Relaxed structures: KLaSn2O6

A uniaxial stress strained KLaSn2O6 along [001]. Positive strain is tensile. Indices refer to the conventional cell of the ordered crystal (P4/mmm). The atoms and the rest of the lattice relaxed, so that the only stress is the imposed one.

KLaSn2O6 (P4/mmm), -3% uniaxial strain along [001], relaxed in PBEsol (VASP):
{"group": "P4/mmm", "cell": {"a": 4.079, "c": 7.931}, "sites": [["K", "1c", 0.5, 0.5, 0], ["La", "1d", 0.5, 0.5, 0.5], ["O", "1a", 0, 0, 0], ["O", "1b", 0, 0, 0.5], ["O", "4i", 0, 0.5, 0.2829], ["Sn", "2g", 0, 0, 0.2471]]}

KLaSn2O6 (P4/mmm), -1.5% uniaxial strain along [001], relaxed in PBEsol (VASP):
{"group": "P4/mmm", "cell": {"a": 4.063, "c": 8.053}, "sites": [["K", "1c", 0.5, 0.5, 0], ["La", "1d", 0.5, 0.5, 0.5], ["O", "1a", 0, 0, 0], ["O", "1b", 0, 0, 0.5], ["O", "4i", 0, 0.5, 0.2835], ["Sn", "2g", 0, 0, 0.2466]]}

KLaSn2O6 (P4/mmm), +1.5% uniaxial strain along [001], relaxed in PBEsol (VASP):
{"group": "P4/mmm", "cell": {"a": 4.033, "c": 8.299}, "sites": [["K", "1c", 0.5, 0.5, 0], ["La", "1d", 0.5, 0.5, 0.5], ["O", "1a", 0, 0, 0], ["O", "1b", 0, 0, 0.5], ["O", "4i", 0, 0.5, 0.2847], ["Sn", "2g", 0, 0, 0.2456]]}

KLaSn2O6 (P4/mmm), +3% uniaxial strain along [001], relaxed in PBEsol (VASP):
{"group": "P4/mmm", "cell": {"a": 4.018, "c": 8.421}, "sites": [["K", "1c", 0.5, 0.5, 0], ["La", "1d", 0.5, 0.5, 0.5], ["O", "1a", 0, 0, 0], ["O", "1b", 0, 0, 0.5], ["O", "4i", 0, 0.5, 0.2852], ["Sn", "2g", 0, 0, 0.245]]}

KLaSn2O6 (P4/mmm), +3% uniaxial strain along [001], other dimensions held, relaxed in PBEsol (VASP):
{"group": "P4/mmm", "cell": {"a": 4.048, "c": 8.421}, "sites": [["K", "1c", 0.5, 0.5, 0], ["La", "1d", 0.5, 0.5, 0.5], ["O", "1a", 0, 0, 0], ["O", "1b", 0, 0, 0.5], ["O", "4i", 0, 0.5, 0.2858], ["Sn", "2g", 0, 0, 0.2457]]}
